Computed properties of GeBiIn3Te7 (P3m1)

This crystal was derived from GeBiSb3Te7 (P3m1; itself made from GeSb4Te7 by substitution) by replacing Sb by In.

We optimised the atoms and lattice with plane-wave rVV10 in our DFT code, keeping the symmetry. We then ran r2SCAN+rVV10 (VASP) on the result. For comparison we relaxed it with LDA (VASP).

Computing times, on virtual CPUs of a shared Intel Xeon (Granite Rapids) server
Method | k-points | One run
rVV10 (our DFT code) | 8×8×1 | 2.2 min on 1 CPU
LDA (VASP) | 8×8×1 | not given
r2SCAN+rVV10 (VASP) | 8×8×1 | not given
One run is the wall time to compute the 12-atom cell from scratch, at fixed geometry with those k-points, plus any analysis of its bands, orbitals and charges, which differs between methods.

The density of states is a broadened average over interpolated bands, and can be 20% or more from the value at the Fermi level itself. The geometry comes from the rVV10 functional, which tends to make lattice constants too large, by up to about 3%.

data_GeBiIn3Te7
_symmetry_space_group_name_H-M 'P3m1'
_symmetry_Int_Tables_number 156
_cell_length_a 4.387
_cell_length_b 4.387
_cell_length_c 23.455
_cell_angle_alpha 90
_cell_angle_beta 90
_cell_angle_gamma 120
loop_
_atom_site_label
_atom_site_fract_x
_atom_site_fract_y
_atom_site_fract_z
Ge1 0 0 0.5013
In1 0.6667 0.3333 0.6596
In2 0.6667 0.3333 0.9092
In3 0.3333 0.6667 0.3435
Te1 0.6667 0.3333 0.1601
Te2 0.3333 0.6667 0.8445
Te3 0 0 0.2788
Te4 0.3333 0.6667 0.5732
Te5 0.6667 0.3333 0.4293
Te6 0 0 0.9929
Te7 0 0 0.7237
Bi1 0.3333 0.6667 0.0838

Property | Method and value
Formation energy (eV/atom) | rVV10 gives −0.202, LDA gives −0.205
Volume per atom (Å³) | rVV10 gives 32.58, LDA gives 29.28
Density of states within 0.4 eV of E_F (states/eV per atom) | rVV10 gives 0.32, r2SCAN+rVV10 gives 0.23, LDA gives 0.31
Highest phonon at Γ (cm⁻¹) | rVV10 gives 142

It has no band gap in rVV10, and the states at the Fermi level are mainly Te p.

At 0 K, rVV10 finds it unstable, with imaginary vibration at the zone centre (down to 58i cm⁻¹).